SrAg4Ge2 (Cmmm)

The starting structure is a calculated one from the Alexandria database (agm003461244).

Our DFT code relaxed the cell in r2SCAN, with our DFT code's soft PAW datasets, plane waves to 500 eV, Gaussian smearing of 0.1 eV. A copy was also relaxed with PBEsol (our DFT code) and the machine-learned potential PET-OMat-S.

Computing times, on virtual CPUs of a shared AMD EPYC server
Method | k-points | One run
r2SCAN (our DFT code) | 9×9×8 | 2.3 min on 1 CPU
r2SCAN (VASP) | 9×9×8 | not given
PBEsol (our DFT code) | 9×9×8 | 74 s on 1 CPU
r2SCAN (our DFT code, second run) | 9×9×8 | 80 s on 1 CPU
HSE06 (our DFT code) | 9×9×8 | 51 s on 16 CPUs
HISS (our DFT code) | 9×9×8 | 80 s on 16 CPUs
PET-OMat-S | n/a | under 1 s on 1 CPU
One run is the wall time to compute the 7-atom cell from scratch, at fixed geometry with those k-points, plus any analysis of its bands, orbitals and charges, which differs between methods.

The density of states is a broadened average over interpolated bands, and can be 20% or more from the value at the Fermi level itself.

The crystal is orthorhombic (Cmmm). Its primitive cell in extended XYZ format, in Å:
7
Lattice="2.2215 -7.2097 0 2.2215 7.2097 0 0 0 4.4509" pbc="T T T"
Ge 2.222 -1.243 2.225
Ge 2.222 1.243 2.225
Sr 0 0 0
Ag 2.222 -2.671 0
Ag 2.222 2.671 0
Ag 2.222 -4.544 2.225
Ag 2.222 4.544 2.225

Formation energy (eV/atom): r2SCAN gives −0.226, PBEsol gives −0.249, PET-OMat-S gives −0.232
Volume per atom (Å³): r2SCAN gives 20.37, PBEsol gives 19.68, PET-OMat-S gives 20.98
Bulk modulus (GPa): PBEsol gives 79, PET-OMat-S gives 61
Density of states at E_F (states/eV per atom): r2SCAN gives 0.32, PBEsol gives 0.32
Shear modulus (GPa): PBEsol gives 31, PET-OMat-S gives 22
Debye temperature from elasticity (K): PBEsol gives 244, PET-OMat-S gives 208
Highest phonon at Γ (cm⁻¹): PBEsol gives 213, PET-OMat-S gives 187

It has no band gap in r2SCAN. It has none in HSE06 or HISS either.

At 0 K, PBEsol finds no imaginary vibration at the zone centre.